Mn2GaB (Pmn21)

The starting structure is that of TiB (Pnma), with half of the B replaced by Ga and Ti replaced by Mn in one ordered arrangement.

PBEsol: plane-wave DFT (GPAW), gave the structure
SevenNet-l3i5: machine-learned potential, relaxed for itself

Computing times, on virtual CPUs of a shared AMD EPYC server
Method | k-points | One run
PBEsol (GPAW) | 14×6×9 | 3.2 min on 8 CPUs
SevenNet-l3i5 | n/a | under 1 s on 1 CPU
One run is the wall time to compute the 8-atom cell from scratch, at fixed geometry with those k-points, plus any analysis of its bands, orbitals and charges, which differs between methods.

The formation energy's elemental references include antiferromagnetic fcc Mn. The density of states is a broadened average over interpolated bands, and can be 20% or more from the value at the Fermi level itself. The spins were started parallel, and another order may lie lower.

The crystal is orthorhombic (Pmn21). Its primitive cell in POSCAR format:
Mn2GaB
1.0
2.8511 0 0
0 6.47 0
0 0 4.7785
B Mn Ga
2 4 2
Direct
0.5 0.3266 0.1989
0 0.6734 0.6989
0 0.1308 0.3533
0.5 0.4642 0.6005
0.5 0.8692 0.8533
0 0.5358 0.1005
0 0.1933 0.8473
0.5 0.8067 0.3473

At 0 K, SevenNet-l3i5 finds it unstable against strain.

Property | PBEsol | SevenNet-l3i5
Formation energy (eV/atom) | −0.058 | −0.088
Spin moment per atom (μB) | 0.95 | n/a
Volume per atom (Å³) | 11.02 | 10.97
Density of states at E_F (states/eV per atom) | 0.62 | n/a

It has no band gap in PBEsol, and the states at the Fermi level are mainly Mn d.